Monoclinic ScNb2Pt6Ni3 from first principles

This crystal was derived from HfPt2Ni (P4/mmm) by replacing Hf by Zr, then replacing Zr by Sc, then replacing 66.7% of the Sc by Nb in an ordered pattern.

How was it computed?
The DFT code relaxed the cell in r2SCAN, with the DFT code's soft PAW datasets, plane waves to 500 eV, Gaussian smearing of 0.1 eV. A copy was also relaxed with the hybrid HSE06 and PBEsol.

Computing times, on virtual CPUs of a shared AMD EPYC server
Method | k-points | One run
r2SCAN | 7×7×5 | 2.5 min on 1 CPU
PBEsol | 7×7×5 | 73 s on 1 CPU
HSE06 | 7×7×5 | 1.8 min on 12 CPUs
PBEsol+DMFT (w2dynamics) | 8×8×6 | not given
One run is the wall time to compute the 12-atom cell from scratch, at fixed geometry with those k-points, plus any analysis of its bands, orbitals and charges, which differs between methods. DMFT's k-points and times are for primitive cells, which can have fewer atoms, and one run covers its bands and all the iterations of its loop.

The properties listed below are for a state with no moment on Ni. HSE06 tends to make a metal's bands too wide and its moments too large, so a GGA is often nearer to measurement. The density of states is a broadened average over interpolated bands, and can be 20% or more from the value at the Fermi level itself.

Where are the atoms?
The crystal is monoclinic, C2/m (No. 12), with a = 9.445 Å, b = 5.527 Å, c = 6.722 Å, β = 91.0°. Its sites are Ni 2b (0, 1/2, 0), 4i (0.170, 0, 0.660); Nb 4i (0.334, 0, 0.331); Sc 2a (0, 0, 0); Pt 8j (0.085, 0.252, 0.337), 4e (1/4, 1/4, 0).

What is known of its stability?
At 0 K, r2SCAN finds no imaginary vibration at the zone centre. Its r2SCAN energy of mixing from ScPt2Ni and NbPt2Ni in the P4/mmm structure is −51 meV/atom.

What does the calculation predict?
Property | r2SCAN | HSE06 | PBEsol
Formation energy (eV/atom) | −0.675 | −0.719 | −0.660
Volume per atom (Å³) | 14.62 | 14.49 | 14.37
Bulk modulus (GPa) | n/a | n/a | 243
Density of states within 0.4 eV of E_F (states/eV per atom) | 0.75 | 0.58 | 0.78
Shear modulus (GPa) | n/a | n/a | 102

It has no band gap in r2SCAN, and the states at the Fermi level are mainly Nb d and Ni d. It has none in HSE06 either. The machine-learned potential SevenNet-l3i5 disagrees on the shear modulus, giving 55 GPa. Dynamical mean-field theory (PBEsol+DMFT in w2dynamics; U = 3 eV and J = 0.48 eV on Nb d; U = 8.5 eV and J = 0.93 eV on Ni d) describes the paramagnet at 600 K. Such results depend on U and J. The paramagnet is a Fermi liquid. It has a mass enhancement of 1.2 and no large unscreened d moment.